Relaxed structures: TiO2

In TiO2, one Ti atom in 8 was replaced by Sc or W. All runs used one cell of 24 atoms, in which the atoms and the lattice relaxed.

Sc substituting for Ti in TiO2 (P21/c), 1 in 8, relaxed in r2SCAN:
24
Lattice="-3.9798 -0.0216 -4.9696 4.8697 4.9106 0.0055 4.8389 -4.8806 -0.0128" pbc="T T T"
O 1.07 3.622 -4.877
O 1.107 -1.205 -4.804
O 2.89 -3.241 -4.267
O 2.848 1.608 -4.202
Ti -0.362 -2.214 -3.901
Ti -0.416 2.678 -3.943
Ti 1.69 0.25 -3.553
Sc 6.525 0.207 -3.528
O 3.319 -0.819 -3.263
O -1.46 -0.912 -3.209
O 0.212 1.243 -2.67
O 4.992 1.336 -2.588
O 5.467 -1.279 -2.307
O 0.753 -1.239 -2.332
O 2.416 0.869 -1.733
O 7.308 0.913 -1.674
Ti -0.796 -0.258 -1.43
Ti 4.021 -0.251 -1.423
Ti 6.1 -2.687 -1.062
Ti 6.114 2.21 -1.056
O 2.849 3.351 -0.783
O 2.859 -1.555 -0.747
O 4.608 -3.682 -0.213
O 4.63 1.158 -0.157

Sc substituting for Ti in TiO2 (P21/c), 1 in 8, relaxed in PBEsol:
24
Lattice="-3.952 -0.0169 -4.9253 4.8481 4.8957 -0.009 4.8221 -4.8704 -0.0218" pbc="T T T"
O 1.088 3.623 -4.864
O 1.127 -1.191 -4.796
O 2.884 -3.221 -4.226
O 2.846 1.618 -4.165
Ti -0.34 -2.202 -3.875
Ti -0.395 2.675 -3.918
Sc 6.501 0.213 -3.517
Ti 1.691 0.255 -3.53
O 3.317 -0.805 -3.261
O -1.445 -0.891 -3.201
O 0.208 1.236 -2.63
O 4.968 1.324 -2.563
O 5.457 -1.285 -2.326
O 0.764 -1.245 -2.34
O 2.409 0.852 -1.712
O 7.279 0.892 -1.663
Ti -0.787 -0.258 -1.423
Ti 4.016 -0.254 -1.426
Ti 6.073 -2.687 -1.067
Ti 6.086 2.198 -1.063
O 2.853 -1.565 -0.762
O 2.842 3.325 -0.801
O 4.577 -3.667 -0.202
O 4.599 1.161 -0.146

Sc substituting for Ti in TiO2 (P21/c), 1 in 8, relaxed in r2SCAN+D3(BJ):
24
Lattice="-3.9686 -0.0186 -4.9465 4.8532 4.898 0.0048 4.8242 -4.8697 -0.009" pbc="T T T"
O 1.072 3.62 -4.866
O 1.11 -1.195 -4.795
O 2.873 -3.221 -4.229
O 2.834 1.616 -4.168
Ti -0.356 -2.21 -3.885
Ti -0.409 2.669 -3.927
Ti 1.683 0.248 -3.532
Sc 6.501 0.206 -3.507
O 3.314 -0.805 -3.257
O -1.451 -0.896 -3.208
O 0.203 1.238 -2.643
O 4.969 1.329 -2.562
O 5.453 -1.281 -2.307
O 0.756 -1.241 -2.335
O 2.402 0.856 -1.71
O 7.278 0.897 -1.651
Ti -0.792 -0.254 -1.428
Ti 4.011 -0.246 -1.418
Ti 6.075 -2.678 -1.051
Ti 6.091 2.207 -1.047
O 2.854 -1.562 -0.754
O 2.845 3.33 -0.792
O 4.584 -3.67 -0.196
O 4.607 1.158 -0.141

Sc substituting for Ti in TiO2 (P21/c), 1 in 8, relaxed in HSE06:
24
Lattice="-3.9709 -0.0209 -4.9515 4.8621 4.8897 0.0022 4.8299 -4.8584 -0.0137" pbc="T T T"
O 1.059 3.603 -4.859
O 1.099 -1.201 -4.78
O 2.894 -3.234 -4.271
O 2.851 1.596 -4.199
Ti -0.363 -2.2 -3.887
Ti -0.422 2.665 -3.937
Sc 6.52 0.204 -3.518
Ti 1.69 0.25 -3.54
O -1.459 -0.919 -3.181
O 3.307 -0.823 -3.243
O 0.223 1.239 -2.67
O 4.996 1.336 -2.588
O 5.446 -1.271 -2.294
O 0.746 -1.228 -2.317
O 2.42 0.878 -1.744
O 7.3 0.918 -1.675
Ti -0.799 -0.259 -1.425
Ti 4.01 -0.251 -1.42
Ti 6.091 -2.672 -1.058
Ti 6.11 2.202 -1.056
O 2.838 3.345 -0.769
O 2.852 -1.534 -0.734
O 4.61 -3.665 -0.223
O 4.636 1.149 -0.167

W substituting for Ti in TiO2 (P21/c), 1 in 8, spin-polarized, relaxed in r2SCAN:
24
Lattice="-3.9391 -0.0052 -4.9428 4.8276 4.8854 -0.0169 4.8323 -4.89 -0.0307" pbc="T T T"
O 1.133 -1.198 -4.821
O 1.156 3.675 -4.828
O 2.86 -3.266 -4.248
O 2.848 1.584 -4.22
Ti -0.365 -2.186 -3.923
Ti -0.395 2.69 -3.912
W 6.513 0.235 -3.539
Ti 1.719 0.252 -3.544
O -1.514 -0.842 -3.252
O 3.306 -0.846 -3.242
O 5.006 1.248 -2.634
O 0.2 1.272 -2.619
O 5.535 -1.238 -2.374
O 0.674 -1.265 -2.334
O 7.238 0.839 -1.779
O 2.399 0.835 -1.729
Ti -0.777 -0.265 -1.431
Ti 3.991 -0.265 -1.435
Ti 6.119 -2.691 -1.098
Ti 6.081 2.186 -1.057
O 2.868 -1.618 -0.766
O 2.878 3.304 -0.783
O 4.594 -3.731 -0.152
O 4.584 1.176 -0.165

W substituting for Ti in TiO2 (P21/c), 1 in 8, spin-polarized, relaxed in PBEsol:
24
Lattice="-3.9086 0.007 -4.9021 4.8015 4.8674 -0.0378 4.819 -4.8845 -0.0377" pbc="T T T"
O 1.157 -1.191 -4.816
O 1.192 3.692 -4.815
O 2.844 -3.246 -4.196
O 2.841 1.602 -4.186
Ti -0.35 -2.173 -3.906
Ti -0.358 2.701 -3.889
W 6.5 0.247 -3.54
Ti 1.714 0.252 -3.522
O -1.506 -0.807 -3.247
O 3.313 -0.83 -3.249
O 4.998 1.227 -2.631
O 0.187 1.276 -2.585
O 5.546 -1.235 -2.398
O 0.675 -1.266 -2.341
O 7.198 0.799 -1.778
O 2.381 0.809 -1.705
Ti -0.765 -0.266 -1.424
Ti 3.98 -0.271 -1.441
Ti 6.089 -2.685 -1.11
Ti 6.048 2.171 -1.065
O 2.866 -1.645 -0.786
O 2.879 3.27 -0.802
O 4.546 1.176 -0.158
O 4.567 -3.727 -0.141

W substituting for Ti in TiO2 (P21/c), 1 in 8, spin-polarized, relaxed in r2SCAN+D3(BJ):
24
Lattice="-3.9266 -0.0037 -4.9253 4.81 4.8774 -0.0164 4.8138 -4.881 -0.0267" pbc="T T T"
O 1.134 -1.193 -4.81
O 1.156 3.674 -4.819
O 2.841 -3.248 -4.219
O 2.829 1.595 -4.191
Ti -0.362 -2.184 -3.909
Ti -0.391 2.684 -3.901
Ti 1.709 0.25 -3.528
W 6.485 0.237 -3.521
O -1.503 -0.829 -3.25
O 3.299 -0.832 -3.238
O 4.979 1.248 -2.613
O 0.191 1.271 -2.6
O 5.518 -1.239 -2.369
O 0.678 -1.264 -2.334
O 7.205 0.828 -1.759
O 2.382 0.823 -1.71
Ti -0.771 -0.262 -1.429
Ti 3.975 -0.263 -1.429
Ti 6.092 -2.682 -1.088
Ti 6.055 2.185 -1.048
O 2.862 -1.626 -0.771
O 2.873 3.289 -0.792
O 4.56 1.173 -0.153
O 4.568 -3.723 -0.141

W substituting for Ti in TiO2 (P21/c), 1 in 8, spin-polarized, relaxed in HSE06:
24
Lattice="-3.9339 -0.0196 -4.9267 4.825 4.8711 -0.0055 4.823 -4.8692 -0.0427" pbc="T T T"
O 1.111 -1.205 -4.79
O 1.124 3.624 -4.812
O 2.879 -3.26 -4.271
O 2.854 1.563 -4.217
Ti -0.365 -2.185 -3.905
Ti -0.42 2.68 -3.899
W 6.495 0.21 -3.516
Ti 1.712 0.252 -3.538
O -1.497 -0.87 -3.221
O 3.297 -0.852 -3.224
O 0.22 1.259 -2.626
O 4.987 1.262 -2.617
O 0.68 -1.258 -2.319
O 5.499 -1.244 -2.347
O 7.248 0.864 -1.775
O 2.408 0.845 -1.741
Ti -0.774 -0.269 -1.426
Ti 3.987 -0.268 -1.428
Ti 6.124 -2.699 -1.097
Ti 6.081 2.175 -1.054
O 2.855 -1.589 -0.752
O 2.858 3.314 -0.765
O 4.604 -3.718 -0.181
O 4.602 1.159 -0.176
